Relaxed structures: GaBSbAs

In GaBSbAs, every B atom was replaced by Al or In. Each began in the structure of GaBSbAs, and the atoms and the lattice relaxed within its symmetry.

GaBSbAs (Pmm2), relaxed in PBEsol (GPAW):
{"group": "Pmm2", "cell": {"a": 3.782, "b": 3.841, "c": 5.599}, "sites": [["As", "1b", 0, 0.5, 0.2846], ["B", "1d", 0.5, 0.5, 0.4856], ["Ga", "1a", 0, 0, 0.0194], ["Sb", "1c", 0.5, 0, 0.7104]]}

GaBSbAs (Pmm2), relaxed in TPSS (VASP):
{"group": "Pmm2", "cell": {"a": 3.822, "b": 3.871, "c": 5.633}, "sites": [["As", "1b", 0, 0.5, 0.2823], ["B", "1d", 0.5, 0.5, 0.4854], ["Ga", "1a", 0, 0, 0.0197], ["Sb", "1c", 0.5, 0, 0.7126]]}

GaInSbAs (Pmm2), relaxed in TPSS (VASP):
{"group": "Pmm2", "cell": {"a": 4.331, "b": 4.371, "c": 6.193}, "sites": [["As", "1c", 0.5, 0, 0.7672], ["Ga", "1a", 0, 0, 0.985], ["In", "1d", 0.5, 0.5, 0.5178], ["Sb", "1b", 0, 0.5, 0.23]]}
